Relaxed structures: GaAlNP

In GaAlNP, every P atom was replaced by As or Sb. Each began in the structure of GaAlNP, and the atoms and the lattice relaxed within its symmetry.

GaAlNSb (P3m1), unstable to distortion according to a learned potential, relaxed in r2SCAN:
{"group": "P3m1", "cell": {"a": 3.695, "c": 6.446}, "sites": [["Al", "1a", 0, 0, 0.0833], ["Ga", "1b", "1/3", "2/3", 0.4442], ["N", "1a", 0, 0, 0.3715], ["Sb", "1b", "1/3", "2/3", 0.8611]]}

GaAlNAs (P3m1), held on the lattice of GaAlNP, relaxed in r2SCAN:
{"group": "P3m1", "cell": {"a": 3.512, "c": 5.803}, "sites": [["Al", "1a", 0, 0, 0.0554], ["As", "1b", "1/3", "2/3", 0.8689], ["Ga", "1b", "1/3", "2/3", 0.4616], ["N", "1a", 0, 0, 0.3741]]}
